Relaxed structures: Cu2HgSnTe4

In Cu2HgSnTe4, every Cu atom was replaced by Li, Rb or Ag. Each began in the structure of Cu2HgSnTe4, and the atoms and the lattice relaxed within its symmetry.

Cu2HgSnTe4 (I-42m), relaxed in vdW-DF2 (VASP):
{"group": "I-42m", "cell": {"a": 6.56, "c": 12.897}, "sites": [["Cu", "4d", 0, 0.5, 0.25], ["Hg", "2a", 0, 0, 0], ["Sn", "2b", 0, 0, 0.5], ["Te", "8i", 0.2457, 0.2457, 0.643]]}

Cu2HgSnTe4 (I-42m), relaxed in r2SCAN+rVV10 (our DFT code):
{"group": "I-42m", "cell": {"a": 6.22, "c": 12.297}, "sites": [["Cu", "4d", 0, 0.5, 0.25], ["Hg", "2a", 0, 0, 0], ["Sn", "2b", 0, 0, 0.5], ["Te", "8i", 0.2477, 0.2477, 0.6426]]}

Li2HgSnTe4 (I-42m), relaxed in vdW-DF2 (VASP):
{"group": "I-42m", "cell": {"a": 6.688, "c": 12.941}, "sites": [["Hg", "2a", 0, 0, 0], ["Li", "4d", 0, 0.5, 0.25], ["Sn", "2b", 0, 0, 0.5], ["Te", "8i", 0.2418, 0.2418, 0.6361]]}

Rb2HgSnTe4 (I-42m), unstable to distortion according to a learned potential, relaxed in r2SCAN (our DFT code):
{"group": "I-42m", "cell": {"a": 6.514, "c": 17.403}, "sites": [["Hg", "2a", 0, 0, 0], ["Rb", "4d", 0, 0.5, 0.25], ["Sn", "2b", 0, 0, 0.5], ["Te", "8i", 0.2418, 0.2418, 0.5944]]}

Rb2HgSnTe4 (I-42m), unstable to distortion according to a learned potential, relaxed in PBEsol (our DFT code):
{"group": "I-42m", "cell": {"a": 6.44, "c": 17.218}, "sites": [["Hg", "2a", 0, 0, 0], ["Rb", "4d", 0, 0.5, 0.25], ["Sn", "2b", 0, 0, 0.5], ["Te", "8i", 0.2439, 0.2439, 0.5952]]}

Rb2HgSnTe4 (I-42m), unstable to distortion according to a learned potential, relaxed in vdW-DF2 (VASP):
{"group": "I-42m", "cell": {"a": 6.798, "c": 17.659}, "sites": [["Hg", "2a", 0, 0, 0], ["Rb", "4d", 0, 0.5, 0.25], ["Sn", "2b", 0, 0, 0.5], ["Te", "8i", 0.2394, 0.2394, 0.5976]]}

Ag2HgSnTe4 (I-42m), relaxed in PBEsol (our DFT code):
{"group": "I-42m", "cell": {"a": 6.426, "c": 12.735}, "sites": [["Ag", "4d", 0, 0.5, 0.25], ["Hg", "2a", 0, 0, 0], ["Sn", "2b", 0, 0, 0.5], ["Te", "8i", 0.2473, 0.2473, 0.6314]]}

Ag2HgSnTe4 (I-42m), relaxed in vdW-DF2 (VASP):
{"group": "I-42m", "cell": {"a": 6.791, "c": 13.429}, "sites": [["Ag", "4d", 0, 0.5, 0.25], ["Hg", "2a", 0, 0, 0], ["Sn", "2b", 0, 0, 0.5], ["Te", "8i", 0.2432, 0.2432, 0.6302]]}

Ag2HgSnTe4 (I-42m), relaxed in r2SCAN+rVV10 (our DFT code):
{"group": "I-42m", "cell": {"a": 6.431, "c": 12.887}, "sites": [["Ag", "4d", 0, 0.5, 0.25], ["Hg", "2a", 0, 0, 0], ["Sn", "2b", 0, 0, 0.5], ["Te", "8i", 0.2456, 0.2456, 0.6294]]}
